Relaxed structures: MgZnSe2

Biaxial strain was applied to MgZnSe2 in the (10-10) plane. Positive strain is tensile. Indices refer to the conventional cell of the ordered crystal (R3m). On the cubic axes of the simpler crystal in which Mg and Zn aren't told apart, (10-10) is of the type {211}. The atoms and the rest of the lattice relaxed, so that the only stress is the imposed one.

MgZnSe2 (R3m), relaxed in HSE06:
{"group": "R3m", "cell": {"a": 4.114, "c": 40.489}, "sites": [["Mg", "3a", 0, 0, 0.7514], ["Mg", "3a", 0, 0, 0.9984], ["Se", "3a", 0, 0, 0.1874], ["Se", "3a", 0, 0, 0.4405], ["Se", "3a", 0, 0, 0.6878], ["Se", "3a", 0, 0, 0.9346], ["Zn", "3a", 0, 0, 0.2483], ["Zn", "3a", 0, 0, 0.5015]]}

MgZnSe2 (R3m), +0.8% biaxial strain in the (10-10) plane, relaxed in HSE06:
{"group": "Cm", "cell": {"a": 7.076, "b": 4.147, "c": 13.822, "beta": 100.19}, "sites": [["Mg", "2a", 0.0008, 0, 0.0052], ["Mg", "2a", 0.2479, 0, 0.7459], ["Se", "2a", 0.0601, 0.5, 0.6781], ["Se", "2a", 0.0658, 0, 0.1959], ["Se", "2a", 0.3125, 0, 0.9362], ["Se", "2a", 0.3132, 0.5, 0.4374], ["Zn", "2a", 0.2514, 0.5, 0.2554], ["Zn", "2a", 0.4984, 0, 0.4959]]}

MgZnSe2 (R3m), +0.8% biaxial strain in the (10-10) plane, relaxed in PBEsol:
{"group": "Cm", "cell": {"a": 7.013, "b": 4.112, "c": 13.748, "beta": 100.18}, "sites": [["Mg", "2a", 0.0013, 0, 0.0068], ["Mg", "2a", 0.2476, 0, 0.7453], ["Se", "2a", 0.0592, 0.5, 0.6755], ["Se", "2a", 0.0666, 0, 0.1981], ["Se", "2a", 0.3124, 0, 0.9359], ["Se", "2a", 0.3132, 0.5, 0.4373], ["Zn", "2a", 0.2518, 0.5, 0.2564], ["Zn", "2a", 0.4979, 0, 0.4946]]}

MgZnSe2 (R3m), +0.8% biaxial strain in the (10-10) plane, relaxed in r2SCAN:
{"group": "Cm", "cell": {"a": 7.049, "b": 4.131, "c": 13.777, "beta": 100.2}, "sites": [["Mg", "2a", 0.0009, 0, 0.0057], ["Mg", "2a", 0.2478, 0, 0.7454], ["Se", "2a", 0.0597, 0.5, 0.6771], ["Se", "2a", 0.0661, 0, 0.1969], ["Se", "2a", 0.3124, 0, 0.9361], ["Se", "2a", 0.3132, 0.5, 0.4375], ["Zn", "2a", 0.2516, 0.5, 0.256], ["Zn", "2a", 0.4982, 0, 0.4954]]}

MgZnSe2 (R3m), +1.6% biaxial strain in the (10-10) plane, relaxed in HSE06:
{"group": "Cm", "cell": {"a": 7.028, "b": 4.18, "c": 13.941, "beta": 100.4}, "sites": [["Mg", "2a", 0.2473, 0, 0.746], ["Mg", "2a", 0.4999, 0.5, 0.0054], ["Se", "2a", 0.0606, 0.5, 0.6777], ["Se", "2a", 0.0662, 0, 0.1957], ["Se", "2a", 0.3127, 0, 0.9359], ["Se", "2a", 0.3138, 0.5, 0.4372], ["Zn", "2a", 0.2512, 0.5, 0.2558], ["Zn", "2a", 0.4983, 0, 0.4962]]}

MgZnSe2 (R3m), +1.6% biaxial strain in the (10-10) plane, relaxed in PBEsol:
{"group": "Cm", "cell": {"a": 6.962, "b": 4.144, "c": 13.867, "beta": 100.43}, "sites": [["Mg", "2a", 0.0003, 0, 0.0071], ["Mg", "2a", 0.247, 0, 0.7454], ["Se", "2a", 0.0598, 0.5, 0.6751], ["Se", "2a", 0.0671, 0, 0.198], ["Se", "2a", 0.3127, 0, 0.9356], ["Se", "2a", 0.3138, 0.5, 0.4371], ["Zn", "2a", 0.2515, 0.5, 0.2569], ["Zn", "2a", 0.4978, 0, 0.4949]]}

MgZnSe2 (R3m), +1.6% biaxial strain in the (10-10) plane, relaxed in r2SCAN:
{"group": "Cm", "cell": {"a": 7.0, "b": 4.164, "c": 13.896, "beta": 100.42}, "sites": [["Mg", "2a", 0.0001, 0, 0.006], ["Mg", "2a", 0.2471, 0, 0.7456], ["Se", "2a", 0.0603, 0.5, 0.6767], ["Se", "2a", 0.0665, 0, 0.1967], ["Se", "2a", 0.3127, 0, 0.9358], ["Se", "2a", 0.3138, 0.5, 0.4372], ["Zn", "2a", 0.2514, 0.5, 0.2564], ["Zn", "2a", 0.4981, 0, 0.4956]]}

MgZnSe2 (R3m), +2.4% biaxial strain in the (10-10) plane, relaxed in HSE06:
{"group": "Cm", "cell": {"a": 6.981, "b": 4.213, "c": 14.059, "beta": 100.6}, "sites": [["Mg", "2a", 0.2467, 0, 0.7462], ["Mg", "2a", 0.499, 0.5, 0.0056], ["Se", "2a", 0.0612, 0.5, 0.6774], ["Se", "2a", 0.0665, 0, 0.1956], ["Se", "2a", 0.313, 0, 0.9357], ["Se", "2a", 0.3144, 0.5, 0.437], ["Zn", "2a", 0.2509, 0.5, 0.2562], ["Zn", "2a", 0.4983, 0, 0.4964]]}

MgZnSe2 (R3m), +2.4% biaxial strain in the (10-10) plane, relaxed in PBEsol:
{"group": "Cm", "cell": {"a": 6.912, "b": 4.177, "c": 13.986, "beta": 100.68}, "sites": [["Mg", "2a", 0.2464, 0, 0.7455], ["Mg", "2a", 0.4994, 0.5, 0.0073], ["Se", "2a", 0.0604, 0.5, 0.6747], ["Se", "2a", 0.0674, 0, 0.1978], ["Se", "2a", 0.3129, 0, 0.9353], ["Se", "2a", 0.3145, 0.5, 0.4368], ["Zn", "2a", 0.2513, 0.5, 0.2574], ["Zn", "2a", 0.4978, 0, 0.4952]]}

MgZnSe2 (R3m), +2.4% biaxial strain in the (10-10) plane, relaxed in r2SCAN:
{"group": "Cm", "cell": {"a": 6.954, "b": 4.197, "c": 14.014, "beta": 100.64}, "sites": [["Mg", "2a", 0.0009, 0, 0.9938], ["Mg", "2a", 0.2535, 0.5, 0.2543], ["Se", "2a", 0.1856, 0, 0.563], ["Se", "2a", 0.1871, 0.5, 0.0645], ["Se", "2a", 0.4332, 0.5, 0.8034], ["Se", "2a", 0.4391, 0, 0.3237], ["Zn", "2a", 0.0019, 0.5, 0.5041], ["Zn", "2a", 0.2488, 0, 0.7432]]}

MgZnSe2 (R3m), +2.4% biaxial strain in the (10-10) plane, other dimensions held, relaxed in HSE06:
{"group": "Cm", "cell": {"a": 7.126, "b": 4.213, "c": 14.023, "beta": 99.75}, "sites": [["Mg", "2a", 0, 0, 0.9949], ["Mg", "2a", 0.254, 0.5, 0.2543], ["Se", "2a", 0.1864, 0, 0.5626], ["Se", "2a", 0.1868, 0.5, 0.0639], ["Se", "2a", 0.4327, 0.5, 0.8041], ["Se", "2a", 0.4403, 0, 0.3221], ["Zn", "2a", 0.002, 0.5, 0.5038], ["Zn", "2a", 0.2478, 0, 0.7441]]}

MgZnSe2 (R3m), +2.4% biaxial strain in the (10-10) plane, other dimensions held, relaxed in PBEsol:
{"group": "Cm", "cell": {"a": 7.065, "b": 4.177, "c": 13.946, "beta": 99.72}, "sites": [["Mg", "2a", 0.2548, 0.5, 0.2551], ["Mg", "2a", 0.4994, 0.5, 0.9933], ["Se", "2a", 0.1865, 0, 0.5628], ["Se", "2a", 0.1866, 0.5, 0.0642], ["Se", "2a", 0.4315, 0.5, 0.8018], ["Se", "2a", 0.4415, 0, 0.3248], ["Zn", "2a", 0.0026, 0.5, 0.5051], ["Zn", "2a", 0.2471, 0, 0.743]]}

MgZnSe2 (R3m), +2.4% biaxial strain in the (10-10) plane, other dimensions held, relaxed in r2SCAN:
{"group": "Cm", "cell": {"a": 7.098, "b": 4.197, "c": 13.977, "beta": 99.75}, "sites": [["Mg", "2a", 0.2543, 0.5, 0.2548], ["Mg", "2a", 0.4999, 0.5, 0.9944], ["Se", "2a", 0.1864, 0, 0.5626], ["Se", "2a", 0.1868, 0.5, 0.0641], ["Se", "2a", 0.4323, 0.5, 0.8031], ["Se", "2a", 0.4407, 0, 0.3232], ["Zn", "2a", 0.0022, 0.5, 0.5043], ["Zn", "2a", 0.2475, 0, 0.7435]]}
